Relaxed structures: KLiTaNbO6

In KLiTaNbO6, every K atom was replaced by Na, Rb or Cs. Each began in the structure of KLiTaNbO6, and the atoms and the lattice relaxed within its symmetry.

RbLiTaNbO6 (R3), held on the lattice of KLiTaNbO6, relaxed in PBEsol (VASP):
{"group": "R3", "cell": {"a": 5.559, "c": 13.936}, "sites": [["Li", "3a", 0, 0, 0.1954], ["Nb", "3a", 0, 0, 0.9965], ["O", "9b", 0.0011, 0.4704, 0.2604], ["O", "9b", 0.0113, 0.5147, 0.7654], ["Rb", "3a", 0, 0, 0.7536], ["Ta", "3a", 0, 0, 0.5009]]}
